Relaxed structures: NiSO4

One point defect at a time was put into NiSO4: S vacancy; O interstitial; S interstitial. The perfect cell has 48 atoms. Its lattice was held, and the atoms relaxed.

NiSO4 (Cmcm), spin-polarized, not the ground state, relaxed in r2SCAN:
{"group": "Cmcm", "cell": {"a": 5.164, "b": 7.85, "c": 6.293}, "sites": [["Ni", "4a", 0, 0, 0], ["O", "8f", 0, 0.2512, 0.0554], ["O", "8g", 0.2356, 0.4651, 0.25], ["S", "4c", 0, 0.3514, 0.25]]}

NiSO4 (Cmcm), spin-polarized, not the ground state, relaxed in HSE06:
{"group": "Cmcm", "cell": {"a": 5.157, "b": 7.901, "c": 6.393}, "sites": [["Ni", "4a", 0, 0, 0], ["O", "8f", 0, 0.2489, 0.06], ["O", "8g", 0.2349, 0.4608, 0.25], ["S", "4c", 0, 0.349, 0.25]]}

A neutral S vacancy in NiSO4 (Cmcm), 48-atom cell, spin-polarized, not the ground state, relaxed in r2SCAN:
47
Lattice="-5.1636 0 -6.2935 5.1636 0 -6.2935 -5.1636 -7.8497 0" pbc="T T T"
O -1.214 -3.624 -11.052
O -3.779 -7.565 -11.037
O -2.568 -5.891 -9.786
O 0.109 -1.995 -9.837
Ni -2.57 -3.927 -9.47
Ni 0.047 -0.03 -9.462
O -5.152 -5.897 -9.13
O -2.564 -1.959 -9.147
S -5.163 -5.102 -7.913
S 0.034 -5.063 -7.923
O -6.393 -4.21 -7.939
O -3.953 -4.2 -7.906
O -1.18 -4.17 -7.911
O 1.863 -1.615 -7.873
S -2.536 -1.184 -7.911
O -1.296 -0.334 -7.902
O -3.693 -0.236 -7.905
O 1.303 -0.338 -7.831
O 2.499 -1.903 -6.767
O -5.169 -5.881 -6.686
O 0.061 -5.825 -6.687
O -2.57 -1.991 -6.699
Ni -2.571 -3.962 -6.348
Ni 2.567 -3.882 -6.336
Ni 0.005 -0.021 -6.318
O -2.567 -5.932 -5.991
O -5.155 -1.99 -6.002
O -7.722 -5.857 -5.935
O -0.033 -1.989 -5.927
O -3.785 -7.63 -4.774
O -1.34 -7.633 -4.797
S -2.562 -6.76 -4.792
O -3.926 -3.687 -4.777
S -5.134 -2.769 -4.777
O -6.514 -7.562 -4.729
S -7.729 -6.672 -4.724
O -1.244 -3.692 -4.734
O 1.203 -3.633 -4.713
S -0.037 -2.774 -4.704
O -2.552 -5.994 -3.542
O -0.118 -2.004 -3.47
Ni -2.576 -4.08 -3.217
Ni -5.161 -7.845 -3.094
O -5.116 -5.832 -2.861
O -3.897 -4.171 -1.649
O -1.097 -0.15 -1.616
Ni -5.155 -7.841 -0.134

A neutral S vacancy in NiSO4 (Cmcm), 48-atom cell, spin-polarized, not the ground state, relaxed in PBEsol:
47
Lattice="-5.1465 0 -6.256 5.1465 0 -6.256 -5.1465 -7.8456 0" pbc="T T T"
O -1.226 -3.616 -10.988
O -3.763 -7.564 -10.948
O 0.102 -1.983 -9.754
O -2.552 -5.873 -9.692
Ni -2.56 -3.922 -9.411
Ni 0.06 -0.03 -9.389
O -5.132 -5.903 -9.097
O -2.565 -1.962 -9.108
S -5.147 -5.11 -7.868
S 0.035 -5.076 -7.871
O -6.383 -4.209 -7.897
O -3.932 -4.194 -7.855
O -1.188 -4.175 -7.858
S -2.536 -1.188 -7.863
O -1.29 -0.324 -7.855
O -3.697 -0.225 -7.858
O 1.846 -1.631 -7.844
O 1.287 -0.336 -7.759
O 2.553 -1.932 -6.783
O -5.153 -5.894 -6.633
O 0.069 -5.838 -6.625
O -2.567 -1.993 -6.641
Ni -2.568 -3.956 -6.308
Ni 2.54 -3.855 -6.294
Ni 0.008 -0.028 -6.296
O -2.555 -5.913 -5.981
O -5.13 -1.976 -5.976
O -7.693 -5.838 -5.897
O -0.027 -1.98 -5.918
O -3.772 -7.639 -4.769
O -1.315 -7.627 -4.782
S -2.552 -6.752 -4.78
O -6.469 -7.551 -4.686
S -7.699 -6.654 -4.679
O -3.906 -3.686 -4.742
O -1.249 -3.688 -4.711
O 1.213 -3.628 -4.691
S -5.118 -2.755 -4.741
S -0.036 -2.759 -4.682
O -2.545 -5.996 -3.512
O -0.116 -1.99 -3.439
Ni -2.564 -4.091 -3.198
Ni -5.188 -7.843 -3.053
O -5.093 -5.847 -2.857
O -3.877 -4.169 -1.64
O -1.093 -0.162 -1.599
Ni -5.173 -7.843 -0.149

A neutral S vacancy in NiSO4 (Cmcm), 48-atom cell, spin-polarized, not the ground state, relaxed in HSE06:
47
Lattice="-5.1566 0 -6.3934 5.1566 0 -6.3934 -5.1566 -7.9014 0" pbc="T T T"
O -3.765 -7.581 -11.213
O -1.208 -3.619 -11.234
O -2.563 -5.907 -9.979
O 0.114 -1.998 -10.029
Ni -2.567 -3.948 -9.624
Ni 0.051 -0.037 -9.616
O -2.553 -1.988 -9.268
O -5.143 -5.958 -9.242
S 0.038 -5.107 -8.053
O -6.375 -4.266 -8.069
S -5.15 -5.153 -8.039
O -3.945 -4.264 -8.034
O -1.17 -4.221 -8.04
O 1.852 -1.634 -7.99
S -2.527 -1.212 -8.038
O -1.294 -0.371 -8.025
O 1.291 -0.39 -7.977
O -3.683 -0.28 -8.031
O 2.398 -1.925 -6.859
O -5.162 -5.928 -6.817
O 0.063 -5.87 -6.827
O -2.565 -2.028 -6.839
Ni -2.563 -3.99 -6.45
Ni 0.006 -0.011 -6.4
O -2.558 -5.957 -6.051
O -5.149 -1.991 -6.074
O -7.716 -5.88 -6.009
O -0.058 -1.981 -5.971
O -3.771 -7.653 -4.85
O -1.337 -7.654 -4.869
S -2.552 -6.79 -4.863
O -3.925 -3.687 -4.861
S -5.124 -2.774 -4.86
O -6.505 -7.572 -4.812
S -7.716 -6.694 -4.805
O -1.247 -3.691 -4.794
O 1.189 -3.623 -4.78
S -0.046 -2.776 -4.764
O -2.547 -6.026 -3.621
O -0.127 -2.007 -3.536
Ni -2.572 -4.12 -3.273
Ni -5.132 -7.894 -3.159
O -5.111 -5.882 -2.88
O -3.888 -4.226 -1.684
O -1.097 -0.17 -1.638
Ni -5.12 -7.884 -0.115
Ni -2.571 -3.922 -0.056

A neutral O interstitial in NiSO4 (Cmcm), 48-atom cell, spin-polarized, not the ground state, relaxed in r2SCAN:
49
Lattice="-5.1636 0 -6.2935 5.1636 0 -6.2935 -5.1636 -7.8497 0" pbc="T T T"
O -3.806 -7.577 -11.014
O -1.217 -3.681 -11.014
O -2.613 -5.88 -9.791
O -0.02 -1.985 -9.789
Ni -2.484 -3.914 -9.397
Ni -0.019 -0.027 -9.439
O -5.187 -5.929 -9.103
O -2.559 -1.93 -9.058
S -5.194 -5.101 -7.914
O -6.414 -4.217 -7.933
O -3.991 -4.191 -7.943
S 2.573 -1.145 -7.898
O -3.812 -0.256 -7.862
O 1.352 -0.256 -7.872
S -0.031 -5.101 -7.82
O -1.25 -4.217 -7.8
O 1.172 -4.191 -7.791
S -2.59 -1.145 -7.835
O -1.375 -0.247 -7.834
O -5.183 -5.842 -6.659
O 2.605 -1.93 -6.676
O -0.023 -5.929 -6.631
O -2.606 -1.938 -6.623
Ni -5.178 -7.811 -6.298
Ni -2.753 -3.97 -6.327
Ni -7.648 -3.914 -6.337
O -2.615 -5.957 -5.952
O -7.777 -5.88 -5.943
O -5.184 -1.985 -5.945
O 0.029 -1.949 -5.939
O -3.833 -7.616 -4.72
O -1.392 -7.62 -4.72
O -6.535 -7.545 -4.72
S -7.766 -6.67 -4.72
S -2.607 -6.726 -4.72
O -0.447 -4.016 -4.72
O -4.046 -3.714 -4.72
O -1.8 -3.574 -4.72
O 1.645 -3.304 -4.72
S -5.196 -2.771 -4.72
S 0.322 -2.66 -4.72
O -2.615 -5.957 -3.488
O 0.029 -1.949 -3.501
Ni -5.178 -7.811 -3.143
Ni -2.753 -3.97 -3.114
O -5.183 -5.842 -2.782
O -2.606 -1.938 -2.817
O -1.375 -0.247 -1.607
Ni -0.019 -0.027 -0.002

A neutral O interstitial in NiSO4 (Cmcm), 48-atom cell, spin-polarized, not the ground state, relaxed in PBEsol:
49
Lattice="-5.1465 0 -6.256 5.1465 0 -6.256 -5.1465 -7.8456 0" pbc="T T T"
O -3.801 -7.58 -10.948
O -1.221 -3.687 -10.948
O -2.604 -5.871 -9.715
O -0.017 -1.978 -9.714
Ni -0.018 -0.026 -9.382
Ni -2.48 -3.914 -9.34
O -5.168 -5.931 -9.072
O -2.549 -1.937 -9.021
S -5.179 -5.106 -7.869
O -6.41 -4.216 -7.888
O -3.975 -4.18 -7.896
S 2.566 -1.153 -7.852
S -0.033 -5.106 -7.771
O -1.264 -4.216 -7.752
S -2.58 -1.153 -7.788
O -3.808 -0.253 -7.813
O 1.338 -0.253 -7.827
O -1.359 -0.242 -7.79
O 1.171 -4.18 -7.744
O -0.022 -5.931 -6.568
O -5.166 -5.85 -6.607
O -2.592 -1.946 -6.566
O 2.598 -1.937 -6.619
Ni -5.16 -7.806 -6.262
Ni -2.747 -3.974 -6.281
Ni -7.627 -3.914 -6.3
O -7.75 -5.871 -5.925
O -2.605 -5.945 -5.933
O -5.163 -1.978 -5.926
O 0.03 -1.933 -5.922
O -3.831 -7.614 -4.692
O -1.378 -7.622 -4.692
O -6.501 -7.545 -4.692
S -7.738 -6.66 -4.692
S -2.598 -6.716 -4.692
O -0.45 -4.01 -4.692
O -4.029 -3.726 -4.692
O -1.799 -3.552 -4.692
O 1.649 -3.307 -4.692
S -5.18 -2.761 -4.692
S 0.325 -2.643 -4.692
O -2.605 -5.945 -3.451
O 0.03 -1.933 -3.462
Ni -5.16 -7.806 -3.122
Ni -2.747 -3.974 -3.103
O -5.166 -5.85 -2.778
O -2.592 -1.946 -2.818
O -1.359 -0.242 -1.594
Ni -0.018 -0.026 -0.002

A neutral O interstitial in NiSO4 (Cmcm), 48-atom cell, spin-polarized, not the ground state, relaxed in HSE06:
49
Lattice="-5.1566 0 -6.3934 5.1566 0 -6.3934 -5.1566 -7.9014 0" pbc="T T T"
O -3.8 -7.587 -11.188
O -1.209 -3.667 -11.188
O -2.607 -5.898 -9.976
O -0.023 -1.973 -9.974
Ni -2.476 -3.937 -9.55
Ni -0.021 -0.019 -9.589
O -5.184 -5.972 -9.221
O -2.558 -1.962 -9.172
O -3.985 -4.255 -8.056
S -5.186 -5.151 -8.033
S -0.03 -5.151 -7.95
O -6.4 -4.274 -8.046
S -2.588 -1.173 -7.958
S 2.569 -1.173 -8.026
O -3.803 -0.293 -7.984
O -1.377 -0.285 -7.955
O 1.353 -0.293 -8
O -1.243 -4.274 -7.937
O -0.027 -5.972 -6.763
O -5.177 -5.904 -6.793
O -2.602 -1.97 -6.754
O 2.599 -1.962 -6.812
Ni -5.173 -7.867 -6.398
Ni -2.746 -3.996 -6.423
Ni -7.633 -3.937 -6.433
Ni 5.136 -0.019 -6.394
O -2.622 -5.986 -6.019
O -7.764 -5.898 -6.008
O -5.18 -1.973 -6.01
O 0.031 -1.951 -6.005
O -6.532 -7.562 -4.795
O -3.829 -7.642 -4.795
O -1.397 -7.637 -4.795
S -2.611 -6.757 -4.795
S -7.755 -6.692 -4.795
O -0.447 -4.011 -4.795
O -4.035 -3.69 -4.795
O -1.785 -3.613 -4.795
O 1.645 -3.296 -4.795
S -5.187 -2.763 -4.795
S 0.325 -2.666 -4.795
O -2.622 -5.986 -3.571
O 0.031 -1.951 -3.585
Ni -5.173 -7.867 -3.192
Ni -2.746 -3.996 -3.167
O -5.177 -5.904 -2.797
O -2.602 -1.97 -2.836
O -1.377 -0.285 -1.635
O -3.985 -4.255 -1.534

A neutral S interstitial in NiSO4 (Cmcm), 48-atom cell, spin-polarized, not the ground state, relaxed in r2SCAN:
49
Lattice="-5.1636 0 -6.2935 5.1636 0 -6.2935 -5.1636 -7.8497 0" pbc="T T T"
O -3.855 -7.558 -11.014
O -2.701 -5.833 -9.796
O -0.059 -2.032 -9.789
Ni -2.489 -3.88 -9.404
Ni -0.051 -0.089 -9.418
O -5.217 -6.043 -8.933
O -2.53 -1.947 -8.946
S 2.575 -1.146 -7.992
S -0.051 -5.106 -7.897
O -6.442 -4.238 -7.921
O -4.021 -4.194 -7.93
O 1.349 -0.274 -7.929
S -5.215 -5.106 -7.836
O -1.278 -4.238 -7.812
O 1.143 -4.194 -7.804
O -3.815 -0.274 -7.805
O -1.387 -0.234 -7.77
S -2.589 -1.146 -7.741
O -0.053 -6.043 -6.8
O 2.633 -1.947 -6.788
O -5.199 -5.76 -6.531
O -2.602 -1.932 -6.519
Ni -5.191 -7.731 -6.285
Ni -2.767 -3.983 -6.326
Ni -7.653 -3.88 -6.33
O -2.608 -5.998 -5.962
O -7.864 -5.833 -5.938
O -5.223 -2.032 -5.945
O 0.053 -1.808 -5.942
O -1.403 -7.659 -4.72
O -3.85 -7.613 -4.72
O -6.584 -7.48 -4.72
S -2.611 -6.754 -4.72
S -7.828 -6.635 -4.72
S -0.22 -4.313 -4.72
O -1.723 -3.859 -4.72
O -6.336 -3.784 -4.72
O -4.005 -3.695 -4.72
O 1.861 -2.929 -4.72
S -5.199 -2.817 -4.72
S 0.44 -2.493 -4.72
O -2.608 -5.998 -3.478
O 0.053 -1.808 -3.498
Ni -5.191 -7.731 -3.155
Ni -2.767 -3.983 -3.114
O -5.199 -5.76 -2.909
O -2.602 -1.932 -2.922
O -1.387 -0.234 -1.671
Ni -0.051 -0.089 -0.022

A neutral S interstitial in NiSO4 (Cmcm), 48-atom cell, spin-polarized, not the ground state, relaxed in PBEsol:
49
Lattice="-5.1465 0 -6.256 5.1465 0 -6.256 -5.1465 -7.8456 0" pbc="T T T"
O -3.849 -7.561 -10.948
O -2.691 -5.824 -9.72
O -0.061 -2.021 -9.714
Ni -2.486 -3.879 -9.356
Ni -0.05 -0.085 -9.361
O -5.206 -6.035 -8.919
O -2.524 -1.951 -8.907
O -6.44 -4.234 -7.876
O -4.006 -4.181 -7.887
S 2.567 -1.154 -7.949
O 1.335 -0.268 -7.887
S -5.202 -5.108 -7.798
S -0.056 -5.108 -7.842
O -1.293 -4.234 -7.764
O 1.141 -4.181 -7.753
O -3.811 -0.268 -7.753
S -2.579 -1.154 -7.691
O -1.372 -0.228 -7.728
O -0.059 -6.035 -6.721
O 2.623 -1.951 -6.733
O -5.183 -5.773 -6.491
O -2.588 -1.942 -6.46
Ni -2.756 -3.989 -6.287
Ni -7.632 -3.879 -6.284
Ni -5.173 -7.731 -6.249
O -2.607 -5.987 -5.944
O -7.837 -5.824 -5.92
O -5.208 -2.021 -5.926
O 0.049 -1.8 -5.926
O -1.389 -7.654 -4.692
O -3.848 -7.616 -4.692
O -6.548 -7.481 -4.692
S -2.605 -6.742 -4.692
S -7.799 -6.626 -4.692
S -0.199 -4.319 -4.692
O -1.706 -3.868 -4.692
O -6.314 -3.799 -4.692
O -3.977 -3.693 -4.692
O 1.875 -2.923 -4.692
S -5.179 -2.805 -4.692
S 0.44 -2.481 -4.692
O 0.049 -1.8 -3.458
O -2.607 -5.987 -3.44
Ni -5.173 -7.731 -3.135
Ni -2.756 -3.989 -3.097
O -5.183 -5.773 -2.893
O -2.588 -1.942 -2.924
O -1.372 -0.228 -1.656
Ni -0.05 -0.085 -0.023

A neutral S interstitial in NiSO4 (Cmcm), 48-atom cell, spin-polarized, not the ground state, relaxed in HSE06:
49
Lattice="-5.1566 0 -6.3934 5.1566 0 -6.3934 -5.1566 -7.9014 0" pbc="T T T"
O -3.845 -7.569 -11.188
O -2.692 -5.852 -9.98
O -0.063 -2.018 -9.974
Ni -2.474 -3.904 -9.553
Ni -0.047 -0.077 -9.569
O -5.209 -6.077 -9.071
O -2.534 -1.977 -9.068
S 2.571 -1.174 -8.113
O 1.353 -0.306 -8.059
S -5.208 -5.155 -7.967
S -0.051 -5.155 -8.016
O -6.429 -4.293 -8.042
O -4.015 -4.254 -8.043
O -1.272 -4.293 -7.942
S -2.585 -1.174 -7.87
O -3.803 -0.306 -7.924
O -1.385 -0.273 -7.895
O -0.052 -6.077 -6.913
O 2.622 -1.977 -6.915
O -5.197 -5.826 -6.678
O -2.595 -1.964 -6.657
Ni -5.19 -7.789 -6.385
Ni -2.764 -4.011 -6.417
Ni -7.631 -3.904 -6.43
O -2.616 -6.027 -6.028
O -7.848 -5.852 -6.003
O -5.22 -2.018 -6.01
O 0.061 -1.812 -6.007
O -1.409 -7.676 -4.795
O -3.848 -7.639 -4.795
O -6.579 -7.498 -4.795
S -2.616 -6.786 -4.795
S -7.815 -6.657 -4.795
S -0.223 -4.318 -4.795
O -1.725 -3.889 -4.795
O -6.32 -3.771 -4.795
O -3.998 -3.673 -4.795
O 1.854 -2.943 -4.795
S -5.192 -2.808 -4.795
S 0.443 -2.502 -4.795
O -2.616 -6.027 -3.562
O 0.061 -1.812 -3.583
Ni -5.19 -7.789 -3.205
Ni -2.764 -4.011 -3.173
O -5.197 -5.826 -2.912
O -2.595 -1.964 -2.933
O -1.385 -0.273 -1.695
O -4.015 -4.254 -1.547
Ni -0.047 -0.077 -0.021
